Relaxed structures: Cu2MgSnS4

Biaxial strain was applied to Cu2MgSnS4 in the (001) plane. Positive strain is tensile. The atoms and the rest of the lattice relaxed, so that the only stress is the imposed one.

Cu2MgSnS4 (I-4), +1% biaxial strain in the (001) plane, relaxed in PBE (VASP):
{"group": "I-4", "cell": {"a": 5.564, "c": 11.009}, "sites": [["Cu", "2a", 0, 0, 0], ["Cu", "2c", 0, 0.5, 0.25], ["Mg", "2d", 0, 0.5, 0.75], ["S", "8g", 0.2291, 0.2506, 0.1259], ["Sn", "2b", 0, 0, 0.5]]}

Cu2MgSnS4 (I-4), +2% biaxial strain in the (001) plane, relaxed in PBE (VASP):
{"group": "I-4", "cell": {"a": 5.62, "c": 10.866}, "sites": [["Cu", "2a", 0, 0, 0], ["Cu", "2c", 0, 0.5, 0.25], ["Mg", "2d", 0, 0.5, 0.75], ["S", "8g", 0.2297, 0.251, 0.126], ["Sn", "2b", 0, 0, 0.5]]}

Cu2MgSnS4 (I-4), +3% biaxial strain in the (001) plane, relaxed in PBE (VASP):
{"group": "I-4", "cell": {"a": 5.675, "c": 10.721}, "sites": [["Cu", "2a", 0, 0, 0], ["Cu", "2c", 0, 0.5, 0.25], ["Mg", "2d", 0, 0.5, 0.75], ["S", "8g", 0.2303, 0.2514, 0.1262], ["Sn", "2b", 0, 0, 0.5]]}

Cu2MgSnS4 (I-4), +3% biaxial strain in the (001) plane, other dimensions held, relaxed in PBE (VASP):
{"group": "I-4", "cell": {"a": 5.675, "c": 11.151}, "sites": [["Cu", "2a", 0, 0, 0], ["Cu", "2c", 0, 0.5, 0.25], ["Mg", "2d", 0, 0.5, 0.75], ["S", "8g", 0.2308, 0.2521, 0.1255], ["Sn", "2b", 0, 0, 0.5]]}
